Relaxed structures: B5P2AsSb2

Films of B5P2AsSb2 with (11-20) faces were cut to different thicknesses. Each has the bulk's composition, and bare surfaces. Indices refer to the conventional cell of the ordered crystal (R3m). The in-plane lattice was held at the bulk's, and all atoms relaxed.

B5P2AsSb2 (R3m), relaxed in PBEsol (Quantum ESPRESSO):
{"group": "R3m", "cell": {"a": 3.44, "c": 42.253}, "sites": [["As", "3a", 0, 0, 0.8523], ["B", "3a", 0, 0, 0.0033], ["B", "3a", 0, 0, 0.2019], ["B", "3a", 0, 0, 0.3964], ["B", "3a", 0, 0, 0.5955], ["B", "3a", 0, 0, 0.8039], ["P", "3a", 0, 0, 0.0489], ["P", "3a", 0, 0, 0.248], ["Sb", "3a", 0, 0, 0.4503], ["Sb", "3a", 0, 0, 0.6494]]}

The (11-20) surface of B5P2AsSb2 (R3m), 3.4 Å film, relaxed in r2SCAN (VASP):
20
Lattice="14.2832 -0.0014 0 -0.8348 5.9244 0 0 0 14.7209" pbc="T T F"
Sb 9.373 0.155 6.108
Sb 0.134 4.962 6.123
As 5.979 3.616 6.43
P 3.538 1.354 6.71
P 11.894 2.545 6.662
B 11.296 0.794 7.126
B 13.642 3.104 7.122
B 7.792 4.199 7.098
B 2.081 5.533 7.122
B 5.294 1.871 7.201
B 4.876 4.833 7.519
B 14.059 0.142 7.599
B 8.209 1.237 7.623
B 2.499 2.571 7.599
B 10.878 3.757 7.595
P 3.121 4.316 8.011
P 11.477 5.508 8.059
As 6.396 0.654 8.291
Sb 0.551 2 8.598
Sb 8.955 3.117 8.613

The (11-20) surface of B5P2AsSb2 (R3m), 3.4 Å film, relaxed in PBEsol (Quantum ESPRESSO):
20
Lattice="14.2236 -0.0013 0 -0.8313 5.8994 0 0 0 14.7209" pbc="T T F"
Sb 9.34 0.147 6.115
Sb 0.134 4.938 6.131
As 5.961 3.601 6.417
P 3.523 1.343 6.701
P 11.844 2.536 6.654
B 11.238 0.796 7.133
B 13.585 3.098 7.13
B 7.766 4.185 7.107
B 2.063 5.507 7.128
B 5.273 1.865 7.205
B 4.857 4.814 7.516
B 14.001 0.149 7.591
B 8.182 1.235 7.613
B 2.478 2.557 7.593
B 10.822 3.746 7.587
P 3.107 4.293 8.02
P 11.428 5.486 8.067
As 6.376 0.651 8.304
Sb 0.549 1.988 8.589
Sb 8.925 3.097 8.606

The (11-20) surface of B5P2AsSb2 (R3m), 5.2 Å film, relaxed in r2SCAN (VASP):
30
Lattice="14.2832 -0.0014 0 -0.8348 5.9244 0 0 0 16.4417" pbc="T T F"
Sb 0.087 5.072 6.072
Sb 9.358 0.306 6.205
As 5.712 3.845 6.372
P 3.439 1.423 6.498
P 11.856 2.524 6.591
B 13.628 3.068 6.73
B 7.642 4.28 6.763
B 5.217 1.918 6.91
B 2.138 5.504 6.958
B 11.361 0.764 7.284
As 6.297 0.784 8.221
B 8.318 0.97 8.221
Sb 0.584 1.964 8.221
B 2.823 2.352 8.221
Sb 8.907 3.144 8.221
B 11.188 3.522 8.221
P 3.071 4.358 8.221
B 4.993 4.69 8.221
P 11.628 5.427 8.221
B -0.741 5.705 8.221
B 11.361 0.764 9.157
B 5.217 1.918 9.531
B 2.138 5.504 9.483
B 13.628 3.068 9.712
B 7.642 4.28 9.678
P 3.439 1.423 9.944
P 11.856 2.524 9.851
As 5.712 3.845 10.07
Sb 9.358 0.306 10.237
Sb 0.087 5.072 10.37

The (11-20) surface of B5P2AsSb2 (R3m), 5.2 Å film, relaxed in PBEsol (Quantum ESPRESSO):
30
Lattice="14.2236 -0.0013 0 -0.8313 5.8994 0 0 0 16.4417" pbc="T T F"
Sb 0.105 5.049 6.102
Sb 9.329 0.307 6.207
As 5.683 3.84 6.369
P 3.416 1.399 6.497
P 11.802 2.51 6.588
B 13.567 3.077 6.772
B 7.593 4.294 6.827
B 5.175 1.928 6.949
B 2.115 5.491 7.047
B 11.304 0.758 7.284
As 6.275 0.776 8.221
B 8.298 0.951 8.221
Sb 0.599 1.949 8.221
B 2.843 2.325 8.221
Sb 8.879 3.123 8.221
B 11.14 3.491 8.221
P 3.084 4.31 8.221
B 4.992 4.663 8.221
P 11.575 5.39 8.221
B -0.738 5.662 8.221
B 11.304 0.758 9.158
B 2.115 5.491 9.395
B 5.175 1.928 9.493
B 7.593 4.294 9.614
B 13.567 3.077 9.67
P 3.416 1.399 9.945
P 11.802 2.51 9.854
As 5.683 3.84 10.072
Sb 9.329 0.307 10.235
Sb 0.105 5.049 10.34

The (11-20) surface of B5P2AsSb2 (R3m), 6.9 Å film, relaxed in r2SCAN (VASP):
40
Lattice="14.2832 -0.0014 0 -0.8348 5.9244 0 0 0 18.1626" pbc="T T F"
Sb 9.276 0.342 6.015
Sb 0.069 5.103 6.051
As 5.747 3.812 6.374
P 3.449 1.425 6.646
P 11.789 2.631 6.597
B 7.705 4.284 6.718
B 13.62 3.127 6.77
B 11.332 0.754 6.987
B 5.257 1.903 6.979
B 2.14 5.489 7.015
B 8.349 1.018 8.074
B 13.376 5.799 8.079
As 6.327 0.769 8.218
Sb 0.493 2.01 8.226
Sb 8.864 3.175 8.209
B 5.029 4.668 8.212
P 11.456 5.562 8.225
B 2.73 2.384 8.279
B 11.107 3.559 8.264
P 3.092 4.38 8.257
B 11.525 0.597 9.899
P 3.509 1.418 9.905
P 11.874 2.6 9.938
As 5.91 3.731 9.945
Sb 0.076 4.972 9.936
B 2.313 5.346 9.884
Sb 9.282 0.212 9.953
B 5.447 1.706 9.95
B 13.794 2.837 10.084
B 7.931 3.981 10.088
B 2.557 2.526 11.147
B 10.915 3.716 11.176
B 4.84 4.865 11.184
B 14.037 0.165 11.393
B 8.123 1.321 11.445
P 3.031 4.388 11.516
P 11.372 5.593 11.565
As 6.164 0.85 11.789
Sb 0.487 2.141 12.111
Sb 8.858 3.304 12.147

The (11-20) surface of B5P2AsSb2 (R3m), 6.9 Å film, relaxed in PBEsol (Quantum ESPRESSO):
40
Lattice="14.2236 -0.0013 0 -0.8313 5.8994 0 0 0 18.1626" pbc="T T F"
Sb 9.245 0.349 6.028
Sb 0.073 5.091 6.07
As 5.721 3.805 6.38
P 11.736 2.622 6.615
P 3.425 1.417 6.664
B 7.68 4.279 6.735
B 13.566 3.128 6.79
B 11.278 0.752 7.006
B 5.233 1.901 6.994
B 2.122 5.46 7.036
B 8.326 1.006 8.075
B 13.322 5.769 8.082
As 6.305 0.758 8.221
Sb 0.491 2 8.23
Sb 8.832 3.161 8.212
B 5.01 4.64 8.222
P 11.406 5.53 8.232
B 2.713 2.372 8.291
B 11.058 3.543 8.276
P 3.079 4.349 8.265
B 11.474 0.593 9.887
P 3.495 1.4 9.898
B 5.426 1.69 9.94
P 11.821 2.58 9.93
As 5.889 3.707 9.941
Sb 0.075 4.95 9.932
B 2.297 5.322 9.872
Sb 9.248 0.211 9.951
B 13.737 2.819 10.08
B 7.91 3.956 10.087
B 2.537 2.51 11.126
B 10.862 3.701 11.156
B 4.817 4.85 11.169
B 13.981 0.178 11.373
B 8.096 1.329 11.428
P 3.009 4.367 11.498
P 11.321 5.572 11.548
As 6.136 0.855 11.782
Sb 0.489 2.141 12.093
Sb 8.83 3.298 12.134
